Relaxed structures: SrMoO4

In SrMoO4, one Sr atom in 8 was replaced by Na or Ca. All runs used one cell of 48 atoms, in which the atoms and the lattice relaxed.

Na substituting for Sr in SrMoO4 (I41/a), 1 in 8, spin-polarized, relaxed in r2SCAN:
{"group": "I-4", "cell": {"a": 7.645, "c": 23.842}, "sites": [["Mo", "4e", 0, 0, 0.2501], ["Mo", "4f", 0, 0.5, 0.0008], ["Mo", "8g", 0.2485, 0.2504, 0.1258], ["Na", "2d", 0, 0.5, 0.75], ["O", "8g", 0.0447, 0.1852, 0.7917], ["O", "8g", 0.0454, 0.1891, 0.2914], ["O", "8g", 0.0494, 0.6869, 0.5404], ["O", "8g", 0.0495, 0.6875, "1/24"], ["O", "8g", 0.0588, 0.2983, 0.1664], ["O", "8g", 0.0627, 0.7983, 0.4155], ["O", "8g", 0.0633, 0.7977, 0.9158], ["O", "8g", 0.0657, 0.297, 0.667], ["Sr", "2a", 0, 0, 0], ["Sr", "2b", 0, 0, 0.5], ["Sr", "2c", 0, 0.5, 0.25], ["Sr", "8g", 0.2456, 0.7468, 0.6262]]}

Na substituting for Sr in SrMoO4 (I41/a), 1 in 8, spin-polarized, relaxed in PBEsol:
{"group": "I-4", "cell": {"a": 7.605, "c": 23.693}, "sites": [["Mo", "4e", 0, 0, 0.2501], ["Mo", "4f", 0, 0.5, 0.0008], ["Mo", "8g", 0.2484, 0.2508, 0.1255], ["Na", "2d", 0, 0.5, 0.75], ["O", "8g", 0.0444, 0.1859, 0.7922], ["O", "8g", 0.0453, 0.1903, 0.2917], ["O", "8g", 0.0488, 0.688, 0.5407], ["O", "8g", 0.0489, 0.6888, 0.042], ["O", "8g", 0.0578, 0.2985, 0.1665], ["O", "8g", 0.061, 0.7974, 0.4162], ["O", "8g", 0.0621, 0.7972, 0.9163], ["O", "8g", 0.0646, 0.2956, 0.667], ["Sr", "2a", 0, 0, 0], ["Sr", "2b", 0, 0, 0.5], ["Sr", "2c", 0, 0.5, 0.25], ["Sr", "8g", 0.2458, 0.7469, 0.6263]]}

Ca substituting for Sr in SrMoO4 (I41/a), 1 in 8, relaxed in r2SCAN:
{"group": "I-4", "cell": {"a": 7.623, "c": 23.813}, "sites": [["Ca", "2d", 0, 0.5, 0.75], ["Mo", "4e", 0, 0, 0.2503], ["Mo", "4f", 0, 0.5, 0.0001], ["Mo", "8g", 0.2471, 0.748, 0.8726], ["O", "8g", 0.0437, 0.1879, 0.2918], ["O", "8g", 0.0454, 0.1921, 0.7895], ["O", "8g", 0.0507, 0.688, 0.5407], ["O", "8g", 0.0507, 0.6871, 0.0412], ["O", "8g", 0.0606, 0.3057, 0.6686], ["O", "8g", 0.0609, 0.2946, 0.1673], ["O", "8g", 0.0626, 0.7974, 0.915], ["O", "8g", 0.0659, 0.8019, 0.4137], ["Sr", "2a", 0, 0, 0], ["Sr", "2b", 0, 0, 0.5], ["Sr", "2c", 0, 0.5, 0.25], ["Sr", "8g", 0.2487, 0.7494, 0.6259]]}

Ca substituting for Sr in SrMoO4 (I41/a), 1 in 8, relaxed in PBEsol:
{"group": "I-4", "cell": {"a": 7.582, "c": 23.647}, "sites": [["Ca", "2d", 0, 0.5, 0.75], ["Mo", "4e", 0, 0, 0.2503], ["Mo", "4f", 0, 0.5, 0], ["Mo", "8g", 0.2472, 0.7481, 0.8725], ["O", "8g", 0.043, 0.1892, 0.2922], ["O", "8g", 0.0448, 0.1934, 0.7899], ["O", "8g", 0.0504, 0.6893, 0.5411], ["O", "8g", 0.0504, 0.6883, 0.0415], ["O", "8g", 0.0592, 0.3053, 0.669], ["O", "8g", 0.0594, 0.294, 0.1677], ["O", "8g", 0.0615, 0.7969, 0.9153], ["O", "8g", 0.0646, 0.8014, 0.414], ["Sr", "2a", 0, 0, 0], ["Sr", "2b", 0, 0, 0.5], ["Sr", "2c", 0, 0.5, 0.25], ["Sr", "8g", 0.2487, 0.7493, 0.6259]]}
